NaBaCdAs (P4/nmm)

NaBaCdAs was derived from NaBaHgSb (F-43m) by replacing Hg by Cd, then rearranging the Sb and Cd atoms into a pattern of space group P4/nmm, then replacing Sb by As.

How was it computed?
Structure relaxed by PBEsol in a DFT program. Relaxed separately: the hybrid HSE06, the machine-learned potential PET-OMat-S and r2SCAN.

Computing times, on virtual CPUs of a shared Intel Xeon server
Method | k-points | One run
PBEsol | 7×7×5 | 1.9 min on 1 CPU
r2SCAN | 7×7×5 | 1.9 min on 1 CPU
HSE06 | 7×7×5 | 2.2 min on 8 CPUs
PET-OMat-S | n/a | under 1 s on 1 CPU
One run is the wall time to compute the 8-atom cell from scratch, at fixed geometry with those k-points, plus any analysis of its bands, orbitals and charges, which differs between methods.

A machine-learned potential finds that this structure, once disturbed, distorts and gains at least 71 meV per atom. HSE06 tends to make a metal's bands too wide and its moments too large, so a GGA is often nearer to measurement. The density of states is a broadened average over interpolated bands, and can be 20% or more from the value at the Fermi level itself.

Where are the atoms?
The crystal is tetragonal, P4/nmm (No. 129, origin choice 1), with a = 5.390 Å, c = 7.919 Å. Its sites are Na 2c (0, 1/2, 0.221); As 2a (0, 0, 0); Cd 2b (0, 0, 1/2); Ba 2c (1/2, 0, 0.214).

What does the calculation predict?
Method | Formation energy (eV/atom) | Volume per atom (Å³) | Density of states at E_F (states/eV per atom) | Highest phonon at Γ (cm⁻¹)
PBEsol | −0.418 | 28.76 | 0.44 | 150
HSE06 | −0.450 | 30.85 | 0.44 | n/a
PET-OMat-S | −0.428 | 31.17 | n/a | 140
r2SCAN | −0.517 | 30.35 | 0.48 | 145

It has no band gap in PBEsol. It has none in HSE06 either.

What is known of its stability?
At 0 K, PBEsol finds almost no stiffness against one strain.